HgZn4Te5 (I-4m2)

The starting structure is that of ZnTe (F-43m), with 1/5 of the Zn replaced by Hg in one ordered arrangement.

GPAW relaxed the cell in PBEsol, with GPAW's PBE PAW data sets, plane waves to 500 eV, Gaussian smearing of 0.02 eV. A copy was also relaxed with the machine-learned potential SevenNet-l3i5.

Computing times, on virtual CPUs of a shared server
Method | k-points | One run
PBEsol (GPAW) | 9×9×9 | 19 min on 8 CPUs
SevenNet-l3i5 | n/a | under 1 s on 1 CPU
One run is the wall time to compute the 10-atom cell from scratch, at fixed geometry with those k-points, plus any analysis of its bands, orbitals and charges, which differs between methods.

The crystal is tetragonal (I-4m2). Its primitive cell in JSON:
{"lattice_angstrom": [[-2.1676, 2.1676, 15.4257], [2.1676, -2.1676, 15.4257], [2.1676, 2.1676, -15.4257]], "species": ["Zn", "Zn", "Zn", "Zn", "Te", "Te", "Te", "Te", "Te", "Hg"], "fractional": [[0.7984, 0.7984, 0.0], [0.2016, 0.2016, 0.0], [0.6048, 0.6048, 0.0], [0.3952, 0.3952, 0.0], [0.25, 0.75, 0.5], [0.6533, 0.1533, 0.5], [0.057, 0.557, 0.5], [0.443, 0.943, 0.5], [0.8467, 0.3467, 0.5], [0.0, 0.0, 0.0]]}

Zn has 4 Te at 2.62 to 2.63 Å; Hg has 4 Te at 2.79 Å.

Property | PBEsol | SevenNet-l3i5
Formation energy (eV/atom) | −0.349 | −0.417
Volume per atom (Å³) | 28.99 | 30.94
Bulk modulus (GPa) | n/a | 43

At 0 K, SevenNet-l3i5 finds no imaginary vibration at the zone centre.